Relaxed structures: TiCu2Al

In TiCu2Al, one Al atom in 8 was replaced by Si, Ge or Sn. All runs used one cell of 32 atoms, in which the atoms and the lattice relaxed.

Si substituting for Al in TiCu2Al (Fm-3m), 1 in 8, relaxed in r2SCAN:
{"group": "Fm-3m", "cell": {"a": 11.938}, "sites": [["Al", "4a", 0, 0, 0], ["Al", "24d", 0, 0.25, 0.25], ["Cu", "32f", 0.1235, 0.1235, 0.3765], ["Cu", "32f", 0.1243, 0.1243, 0.1243], ["Si", "4b", 0, 0, 0.5], ["Ti", "8c", 0.25, 0.25, 0.25], ["Ti", "24e", 0, 0, 0.2505]]}

Si substituting for Al in TiCu2Al (Fm-3m), 1 in 8, relaxed in PBEsol:
{"group": "Fm-3m", "cell": {"a": 11.893}, "sites": [["Al", "4a", 0, 0, 0], ["Al", "24d", 0, 0.25, 0.25], ["Cu", "32f", 0.1236, 0.1236, 0.3764], ["Cu", "32f", 0.1244, 0.1244, 0.1244], ["Si", "4b", 0, 0, 0.5], ["Ti", "8c", 0.25, 0.25, 0.25], ["Ti", "24e", 0, 0, 0.2505]]}

Si substituting for Al in TiCu2Al (Fm-3m), 1 in 8, relaxed in r2SCAN+SOC:
{"group": "Fm-3m", "cell": {"a": 11.939}, "sites": [["Al", "4a", 0, 0, 0], ["Al", "24d", 0, 0.25, 0.25], ["Cu", "32f", 0.1235, 0.1235, 0.3765], ["Cu", "32f", 0.1243, 0.1243, 0.1243], ["Si", "4b", 0, 0, 0.5], ["Ti", "8c", 0.25, 0.25, 0.25], ["Ti", "24e", 0, 0, 0.2504]]}

Si substituting for Al in TiCu2Al (Fm-3m), 1 in 8, relaxed in HSE06:
{"group": "Fm-3m", "cell": {"a": 11.986}, "sites": [["Al", "4a", 0, 0, 0], ["Al", "24d", 0, 0.25, 0.25], ["Cu", "32f", 0.1238, 0.1238, 0.3762], ["Cu", "32f", 0.1243, 0.1243, 0.1243], ["Si", "4b", 0, 0, 0.5], ["Ti", "8c", 0.25, 0.25, 0.25], ["Ti", "24e", 0, 0, 0.2505]]}

Ge substituting for Al in TiCu2Al (Fm-3m), 1 in 8, relaxed in r2SCAN:
{"group": "Fm-3m", "cell": {"a": 11.962}, "sites": [["Al", "4a", 0, 0, 0], ["Al", "24d", 0, 0.25, 0.25], ["Cu", "32f", 0.124, 0.124, 0.124], ["Cu", "32f", 0.1266, 0.1266, 0.3734], ["Ge", "4b", 0, 0, 0.5], ["Ti", "8c", 0.25, 0.25, 0.25], ["Ti", "24e", 0, 0, 0.2514]]}

Ge substituting for Al in TiCu2Al (Fm-3m), 1 in 8, relaxed in PBEsol:
{"group": "Fm-3m", "cell": {"a": 11.915}, "sites": [["Al", "4a", 0, 0, 0], ["Al", "24d", 0, 0.25, 0.25], ["Cu", "32f", 0.124, 0.124, 0.124], ["Cu", "32f", 0.1265, 0.1265, 0.3735], ["Ge", "4b", 0, 0, 0.5], ["Ti", "8c", 0.25, 0.25, 0.25], ["Ti", "24e", 0, 0, 0.2517]]}

Ge substituting for Al in TiCu2Al (Fm-3m), 1 in 8, relaxed in r2SCAN+SOC:
{"group": "Fm-3m", "cell": {"a": 11.962}, "sites": [["Al", "4a", 0, 0, 0], ["Al", "24d", 0, 0.25, 0.25], ["Cu", "32f", 0.124, 0.124, 0.124], ["Cu", "32f", 0.1266, 0.1266, 0.3734], ["Ge", "4b", 0, 0, 0.5], ["Ti", "8c", 0.25, 0.25, 0.25], ["Ti", "24e", 0, 0, 0.2514]]}

Ge substituting for Al in TiCu2Al (Fm-3m), 1 in 8, relaxed in HSE06:
{"group": "Fm-3m", "cell": {"a": 12.009}, "sites": [["Al", "4a", 0, 0, 0], ["Al", "24d", 0, 0.25, 0.25], ["Cu", "32f", 0.1242, 0.1242, 0.1242], ["Cu", "32f", 0.1261, 0.1261, 0.3739], ["Ge", "4b", 0, 0, 0.5], ["Ti", "8c", 0.25, 0.25, 0.25], ["Ti", "24e", 0, 0, 0.2506]]}

Sn substituting for Al in TiCu2Al (Fm-3m), 1 in 8, relaxed in r2SCAN:
{"group": "Fm-3m", "cell": {"a": 12.024}, "sites": [["Al", "4a", 0, 0, 0], ["Al", "24d", 0, 0.25, 0.25], ["Cu", "32f", 0.1249, 0.1249, 0.1249], ["Cu", "32f", 0.1293, 0.1293, 0.3707], ["Sn", "4b", 0, 0, 0.5], ["Ti", "8c", 0.25, 0.25, 0.25], ["Ti", "24e", 0, 0, 0.2488]]}

Sn substituting for Al in TiCu2Al (Fm-3m), 1 in 8, relaxed in PBEsol:
{"group": "Fm-3m", "cell": {"a": 11.975}, "sites": [["Al", "4a", 0, 0, 0], ["Al", "24d", 0, 0.25, 0.25], ["Cu", "32f", 0.1248, 0.1248, 0.1248], ["Cu", "32f", 0.1294, 0.1294, 0.3706], ["Sn", "4b", 0, 0, 0.5], ["Ti", "8c", 0.25, 0.25, 0.25], ["Ti", "24e", 0, 0, 0.2493]]}

Sn substituting for Al in TiCu2Al (Fm-3m), 1 in 8, relaxed in r2SCAN+SOC:
{"group": "Fm-3m", "cell": {"a": 12.024}, "sites": [["Al", "4a", 0, 0, 0], ["Al", "24d", 0, 0.25, 0.25], ["Cu", "32f", 0.1249, 0.1249, 0.1249], ["Cu", "32f", 0.1293, 0.1293, 0.3707], ["Sn", "4b", 0, 0, 0.5], ["Ti", "8c", 0.25, 0.25, 0.25], ["Ti", "24e", 0, 0, 0.2489]]}

Sn substituting for Al in TiCu2Al (Fm-3m), 1 in 8, relaxed in HSE06:
{"group": "Fm-3m", "cell": {"a": 12.071}, "sites": [["Al", "4a", 0, 0, 0], ["Al", "24d", 0, 0.25, 0.25], ["Cu", "32f", 0.1252, 0.1252, 0.1252], ["Cu", "32f", 0.1288, 0.1288, 0.3712], ["Sn", "4b", 0, 0, 0.5], ["Ti", "8c", 0.25, 0.25, 0.25], ["Ti", "24e", 0, 0, 0.2478]]}
